Relaxed structures: Ba3HfTi2O9

One point defect at a time was put into Ba3HfTi2O9: O vacancy (site 3 of 6); Ba vacancy (site 2 of 2); Hf-on-Ba antisite (site 2 of 2). The perfect cell has 30 atoms. Its lattice was held, and the atoms relaxed.

Ba3HfTi2O9 (Pmm2), relaxed in PBE:
{"group": "Pmm2", "cell": {"a": 4.09, "b": 12.127, "c": 4.198}, "sites": [["Ba", "1d", 0.5, 0.5, 0.5931], ["Ba", "2h", 0.5, 0.1743, 0.5838], ["Hf", "1a", 0, 0, 0.0745], ["O", "1a", 0, 0, 0.5701], ["O", "1b", 0, 0.5, 0.0555], ["O", "1c", 0.5, 0, 0.069], ["O", "2g", 0, 0.1755, 0.0608], ["O", "2g", 0, 0.3369, 0.5403], ["O", "2h", 0.5, 0.3366, 0.0653], ["Ti", "2g", 0, 0.337, 0.1087]]}

A neutral O vacancy (site 3 of 6) in Ba3HfTi2O9 (Pmm2), 30-atom cell, spin-polarized, relaxed in PBE:
29
Lattice="-4.0898 0 -4.1978 4.0898 0 -4.1978 0 -12.1271 0" pbc="T T T"
Ti 0 -4.082 -8.251
O 0 -10.02 -8.171
Hf 0 -12.115 -8.087
Ti 0 -8.035 -7.966
O 0 -6.036 -8.048
O 0 -2.148 -7.982
O 0 -8.077 -6.096
O 0 -12.09 -5.995
Ba -2.045 -9.989 -5.956
Ba 2.045 -9.989 -5.956
Ba -2.019 -6.099 -5.952
Ba 2.019 -6.099 -5.952
Ba -2.018 -2.078 -5.992
Ba 2.018 -2.078 -5.992
O 0 -6.03 -3.991
O 0 -2.149 -4.004
Hf 0 -12.118 -3.892
O 0 -10.019 -3.876
O -2.045 -8.041 -3.898
O 2.045 -8.041 -3.898
O -2.045 -4.077 -3.89
O 2.045 -4.077 -3.89
O -2.045 -0.029 -3.899
O 2.045 -0.029 -3.899
Ti 0 -8.033 -3.767
Ti 0 -4.087 -3.727
O 0 -7.982 -1.901
O 0 -4.075 -1.796
O 0 -0.102 -1.798

A neutral Ba vacancy (site 2 of 2) in Ba3HfTi2O9 (Pmm2), 30-atom cell, spin-polarized, relaxed in PBE:
{"group": "Amm2", "cell": {"a": 12.127, "b": 8.18, "c": 8.396}, "sites": [["Ba", "2b", 0.5, 0, 0.4575], ["Ba", "4c", 0.1741, 0, 0.4595], ["Ba", "4c", 0.1833, 0, 0.9569], ["Hf", "4d", 0, 0.2499, 0.713], ["O", "2a", 0, 0, 0.2194], ["O", "2a", 0, 0, 0.7122], ["O", "4c", 0.3344, 0, 0.2217], ["O", "4c", 0.3355, 0, 0.7129], ["O", "4d", 0, 0.2478, 0.965], ["O", "4e", 0.5, 0.2472, 0.7205], ["O", "8f", 0.1756, 0.2483, 0.7197], ["O", "8f", 0.3343, 0.2451, 0.4811], ["Ti", "8f", 0.3421, 0.2454, 0.1938]]}

A neutral Hf-on-Ba antisite (site 2 of 2) in Ba3HfTi2O9 (Pmm2), 30-atom cell, spin-polarized, relaxed in PBE:
{"group": "Amm2", "cell": {"a": 12.127, "b": 8.18, "c": 8.396}, "sites": [["Ba", "2b", 0.5, 0, 0.4461], ["Ba", "4c", 0.1733, 0, 0.4654], ["Ba", "4c", 0.1765, 0, 0.9579], ["Hf", "2b", 0.5, 0, 0.8503], ["Hf", "4d", 0, 0.25, 0.715], ["O", "2a", 0, 0, 0.2015], ["O", "2a", 0, 0, 0.7342], ["O", "4c", 0.3343, 0, 0.2324], ["O", "4c", 0.3535, 0, 0.7223], ["O", "4d", 0, 0.2325, 0.4667], ["O", "4e", 0.5, 0.2274, 0.7409], ["O", "8f", 0.1753, 0.245, 0.7193], ["O", "8f", 0.3473, 0.2302, 0.9796], ["Ti", "8f", 0.3374, 0.2358, 0.1978]]}
